Tetragonal HfTiMnIr from first principles

This crystal was modelled from HfTiMnRh (P4mm) by replacing Rh by Ir.

Method
We optimised the atoms and lattice with plane-wave r2SCAN in our DFT code, keeping the symmetry. For comparison we relaxed it with the hybrid HSE06 (our DFT code) and PBEsol (our DFT code).

Computing times, on virtual CPUs of a shared AMD EPYC server
Method | k-points | One run
r2SCAN (our DFT code) | 12×12×6 | 62 s on 1 CPU
r2SCAN (VASP) | 12×12×6 | not given
PBEsol (our DFT code) | 12×12×6 | 39 s on 1 CPU
r2SCAN+rVV10 (VASP) | 12×12×6 | not given
MS-PBEl (VASP) | 12×12×6 | not given
HSE06 (our DFT code) | 10×10×5 | 41 s on 4 CPUs
RPA@r2SCAN (VASP) | n/a | not given
One run is the wall time to compute the 4-atom cell from scratch, at fixed geometry with those k-points, plus any analysis of its bands, orbitals and charges, which differs between methods. The RPA's time for a cell covers about twenty starts of its program, on the primitive cell and several k-meshes, which count as one run.

The properties listed below are for a state with no moment on Mn. The formation energy's elemental references include antiferromagnetic fcc Mn. HSE06 tends to make a metal's bands too wide and its moments too large, so a GGA is often nearer to measurement. The density of states is a broadened average over interpolated bands, and can be 20% or more from the value at the Fermi level itself.

Properties
Property | Method and value
Formation energy (eV/atom) | r2SCAN gives −0.608, HSE06 gives −0.405, PBEsol gives −0.625
Volume per atom (Å³) | r2SCAN gives 15.11, HSE06 gives 15.09, PBEsol gives 14.80
Bulk modulus (GPa) | HSE06 gives 214, PBEsol gives 215
Density of states at E_F (states/eV per atom) | r2SCAN gives 0.18, HSE06 gives 0.11, PBEsol gives 0.23
Shear modulus (GPa) | HSE06 gives 127, PBEsol gives 90
Debye temperature from elasticity (K) | HSE06 gives 417, PBEsol gives 354

It has no band gap in r2SCAN. It has none in HSE06 either.

Stability
At 0 K, r2SCAN finds no imaginary vibration at the zone centre. The RPA's numerical error is about 5 meV per atom in a crystal with a clear gap and 15 in one without, or at times three times that, so it doesn't resolve smaller differences. Its formation energies count from magnetic elements whose own energies can be 0.1 to 0.2 eV per atom off. In RPA@r2SCAN (VASP), at the r2SCAN geometry, this crystal's formation energy from the elements is −0.650 eV/atom.

Structure
The crystal is tetragonal (P4mm). Its primitive cell in extended XYZ format, in Å:
4
Lattice="3.1033 0 0 0 3.1033 0 0 0 6.2771" pbc="T T T"
Ti 0 0 2.964
Mn 1.552 1.552 1.583
Ir 1.552 1.552 4.56
Hf 0 0 0.011